Relaxed structures: Hf2PdCu2

In Hf2PdCu2, one Pd atom in 6 was replaced by Ni, Ag or Cd. All runs used one cell of 30 atoms, in which the atoms and the lattice relaxed.

Hf2PdCu2 (P4/mbm), relaxed in PBEsol:
{"group": "P4/mbm", "cell": {"a": 6.807, "c": 3.44}, "sites": [["Cu", "4h", 0.1245, 0.3755, 0.5], ["Hf", "4g", 0.1749, 0.6749, 0], ["Pd", "2b", 0, 0, 0.5]]}

Hf2PdCu2 (P4/mbm), relaxed in r2SCAN+rVV10:
{"group": "P4/mbm", "cell": {"a": 6.842, "c": 3.426}, "sites": [["Cu", "4h", 0.1244, 0.3756, 0.5], ["Hf", "4g", 0.175, 0.675, 0], ["Pd", "2b", 0, 0, 0.5]]}

Hf2PdCu2 (P4/mbm), relaxed in HSE06:
{"group": "P4/mbm", "cell": {"a": 6.91, "c": 3.45}, "sites": [["Cu", "4h", 0.1246, 0.3754, 0.5], ["Hf", "4g", 0.1749, 0.6749, 0], ["Pd", "2b", 0, 0, 0.5]]}

Hf2PdCu2 (P4/mbm), relaxed in HSE12s:
{"group": "P4/mbm", "cell": {"a": 6.895, "c": 3.481}, "sites": [["Cu", "4h", 0.1245, 0.3755, 0.5], ["Hf", "4g", 0.1751, 0.6751, 0], ["Pd", "2b", 0, 0, 0.5]]}

Ni substituting for Pd in Hf2PdCu2 (P4/mbm), 1 in 6, relaxed in r2SCAN:
{"group": "P4/m", "cell": {"a": 6.839, "c": 10.346}, "sites": [["Cu", "4j", 0.1235, 0.3735, 0], ["Cu", "8l", 0.1256, 0.3768, 0.333], ["Hf", "4k", 0.1748, 0.6751, 0.5], ["Hf", "8l", 0.1718, 0.6791, 0.1657], ["Ni", "1a", 0, 0, 0], ["Pd", "1c", 0.5, 0.5, 0], ["Pd", "2g", 0, 0, 0.3297], ["Pd", "2h", 0.5, 0.5, 0.3339]]}

Ni substituting for Pd in Hf2PdCu2 (P4/mbm), 1 in 6, relaxed in PBEsol:
{"group": "P4/m", "cell": {"a": 6.779, "c": 10.35}, "sites": [["Cu", "4j", 0.1232, 0.3728, 0], ["Cu", "8l", 0.1254, 0.3763, 0.333], ["Hf", "4k", 0.1752, 0.6747, 0.5], ["Hf", "8l", 0.1725, 0.6785, 0.1656], ["Ni", "1a", 0, 0, 0], ["Pd", "1c", 0.5, 0.5, 0], ["Pd", "2g", 0, 0, 0.3307], ["Pd", "2h", 0.5, 0.5, 0.3334]]}

Ni substituting for Pd in Hf2PdCu2 (P4/mbm), 1 in 6, relaxed in r2SCAN+rVV10:
{"group": "P4/m", "cell": {"a": 6.817, "c": 10.296}, "sites": [["Cu", "4j", 0.1234, 0.3734, 0], ["Cu", "8l", 0.1255, 0.3768, 0.333], ["Hf", "4k", 0.1748, 0.6752, 0.5], ["Hf", "8l", 0.1721, 0.679, 0.1657], ["Ni", "1a", 0, 0, 0], ["Pd", "1c", 0.5, 0.5, 0], ["Pd", "2g", 0, 0, 0.3304], ["Pd", "2h", 0.5, 0.5, 0.3335]]}

Ni substituting for Pd in Hf2PdCu2 (P4/mbm), 1 in 6, relaxed in HSE06:
{"group": "P4/m", "cell": {"a": 6.888, "c": 10.36}, "sites": [["Cu", "4j", 0.1242, 0.3739, 0], ["Cu", "8l", 0.1258, 0.3766, 0.333], ["Hf", "4k", 0.1748, 0.675, 0.5], ["Hf", "8l", 0.1716, 0.6791, 0.1658], ["Ni", "1a", 0, 0, 0], ["Pd", "1c", 0.5, 0.5, 0], ["Pd", "2g", 0, 0, 0.33], ["Pd", "2h", 0.5, 0.5, 0.3348]]}

Ni substituting for Pd in Hf2PdCu2 (P4/mbm), 1 in 6, relaxed in HSE12s:
{"group": "P4/m", "cell": {"a": 6.87, "c": 10.464}, "sites": [["Cu", "4j", 0.1239, 0.3738, 0], ["Cu", "8l", 0.1258, 0.3767, 0.3328], ["Hf", "4k", 0.1754, 0.6749, 0.5], ["Hf", "8l", 0.1715, 0.6798, 0.1655], ["Ni", "1a", 0, 0, 0], ["Pd", "1c", 0.5, 0.5, 0], ["Pd", "2g", 0, 0, 0.3292], ["Pd", "2h", 0.5, 0.5, 0.3356]]}

Ag substituting for Pd in Hf2PdCu2 (P4/mbm), 1 in 6, relaxed in r2SCAN:
{"group": "P4/m", "cell": {"a": 6.878, "c": 10.355}, "sites": [["Ag", "1a", 0, 0, 0], ["Cu", "4j", 0.1237, 0.374, 0], ["Cu", "8l", 0.1231, 0.3737, 0.3337], ["Hf", "4k", 0.1746, 0.6743, 0.5], ["Hf", "8l", 0.179, 0.6681, 0.1684], ["Pd", "1c", 0.5, 0.5, 0], ["Pd", "2g", 0, 0, 0.3384], ["Pd", "2h", 0.5, 0.5, 0.3309]]}

Ag substituting for Pd in Hf2PdCu2 (P4/mbm), 1 in 6, relaxed in PBEsol:
{"group": "P4/m", "cell": {"a": 6.821, "c": 10.341}, "sites": [["Ag", "1a", 0, 0, 0], ["Cu", "4j", 0.1241, 0.3743, 0], ["Cu", "8l", 0.1235, 0.3739, 0.3337], ["Hf", "4k", 0.1747, 0.6744, 0.5], ["Hf", "8l", 0.1785, 0.6689, 0.1683], ["Pd", "1c", 0.5, 0.5, 0], ["Pd", "2g", 0, 0, 0.3377], ["Pd", "2h", 0.5, 0.5, 0.3314]]}

Ag substituting for Pd in Hf2PdCu2 (P4/mbm), 1 in 6, relaxed in r2SCAN+rVV10:
{"group": "P4/m", "cell": {"a": 6.854, "c": 10.308}, "sites": [["Ag", "1a", 0, 0, 0], ["Cu", "4j", 0.1238, 0.3741, 0], ["Cu", "8l", 0.1232, 0.3738, 0.3337], ["Hf", "4k", 0.1748, 0.6743, 0.5], ["Hf", "8l", 0.1787, 0.6686, 0.1683], ["Pd", "1c", 0.5, 0.5, 0], ["Pd", "2g", 0, 0, 0.338], ["Pd", "2h", 0.5, 0.5, 0.3313]]}

Ag substituting for Pd in Hf2PdCu2 (P4/mbm), 1 in 6, relaxed in HSE06:
{"group": "P4/m", "cell": {"a": 6.925, "c": 10.389}, "sites": [["Ag", "1a", 0, 0, 0], ["Cu", "4j", 0.1233, 0.373, 0], ["Cu", "8l", 0.1231, 0.3731, 0.3335], ["Hf", "4k", 0.1737, 0.6751, 0.5], ["Hf", "8l", 0.1803, 0.6662, 0.1684], ["Pd", "1c", 0.5, 0.5, 0], ["Pd", "2g", 0, 0, 0.3423], ["Pd", "2h", 0.5, 0.5, 0.328]]}

Ag substituting for Pd in Hf2PdCu2 (P4/mbm), 1 in 6, relaxed in HSE12s:
{"group": "P4/m", "cell": {"a": 6.916, "c": 10.47}, "sites": [["Ag", "1a", 0, 0, 0], ["Cu", "4j", 0.1229, 0.3726, 0], ["Cu", "8l", 0.1228, 0.3729, 0.3337], ["Hf", "4k", 0.1741, 0.675, 0.5], ["Hf", "8l", 0.181, 0.6656, 0.1686], ["Pd", "1c", 0.5, 0.5, 0], ["Pd", "2g", 0, 0, 0.342], ["Pd", "2h", 0.5, 0.5, 0.3276]]}

Cd substituting for Pd in Hf2PdCu2 (P4/mbm), 1 in 6, relaxed in r2SCAN:
{"group": "P4/m", "cell": {"a": 6.886, "c": 10.387}, "sites": [["Cd", "1a", 0, 0, 0], ["Cu", "4j", 0.1247, 0.3749, 0], ["Cu", "8l", 0.1229, 0.3733, 0.3345], ["Hf", "4k", 0.1741, 0.6743, 0.5], ["Hf", "8l", 0.1805, 0.6654, 0.1699], ["Pd", "1c", 0.5, 0.5, 0], ["Pd", "2g", 0, 0, 0.3365], ["Pd", "2h", 0.5, 0.5, 0.3311]]}

Cd substituting for Pd in Hf2PdCu2 (P4/mbm), 1 in 6, relaxed in PBEsol:
{"group": "P4/m", "cell": {"a": 6.831, "c": 10.366}, "sites": [["Cd", "1a", 0, 0, 0], ["Cu", "4j", 0.125, 0.3751, 0], ["Cu", "8l", 0.123, 0.3732, 0.3344], ["Hf", "4k", 0.1746, 0.674, 0.5], ["Hf", "8l", 0.1803, 0.6658, 0.1698], ["Pd", "1c", 0.5, 0.5, 0], ["Pd", "2g", 0, 0, 0.3362], ["Pd", "2h", 0.5, 0.5, 0.3321]]}

Cd substituting for Pd in Hf2PdCu2 (P4/mbm), 1 in 6, relaxed in r2SCAN+rVV10:
{"group": "P4/m", "cell": {"a": 6.861, "c": 10.341}, "sites": [["Cd", "1a", 0, 0, 0], ["Cu", "4j", 0.1248, 0.375, 0], ["Cu", "8l", 0.123, 0.3733, 0.3344], ["Hf", "4k", 0.1744, 0.6742, 0.5], ["Hf", "8l", 0.1803, 0.6659, 0.1698], ["Pd", "1c", 0.5, 0.5, 0], ["Pd", "2g", 0, 0, 0.3363], ["Pd", "2h", 0.5, 0.5, 0.3317]]}

Cd substituting for Pd in Hf2PdCu2 (P4/mbm), 1 in 6, relaxed in HSE06:
{"group": "P4/m", "cell": {"a": 6.929, "c": 10.434}, "sites": [["Cd", "1a", 0, 0, 0], ["Cu", "4j", 0.1246, 0.374, 0], ["Cu", "8l", 0.1232, 0.3731, 0.3344], ["Hf", "4k", 0.1729, 0.6755, 0.5], ["Hf", "8l", 0.1814, 0.6639, 0.1703], ["Pd", "1c", 0.5, 0.5, 0], ["Pd", "2g", 0, 0, 0.3395], ["Pd", "2h", 0.5, 0.5, 0.3275]]}

Cd substituting for Pd in Hf2PdCu2 (P4/mbm), 1 in 6, relaxed in HSE12s:
{"group": "P4/m", "cell": {"a": 6.922, "c": 10.504}, "sites": [["Cd", "1a", 0, 0, 0], ["Cu", "4j", 0.1241, 0.3735, 0], ["Cu", "8l", 0.1228, 0.3727, 0.3346], ["Hf", "4k", 0.1737, 0.675, 0.5], ["Hf", "8l", 0.182, 0.6637, 0.1703], ["Pd", "1c", 0.5, 0.5, 0], ["Pd", "2g", 0, 0, 0.3381], ["Pd", "2h", 0.5, 0.5, 0.3279]]}
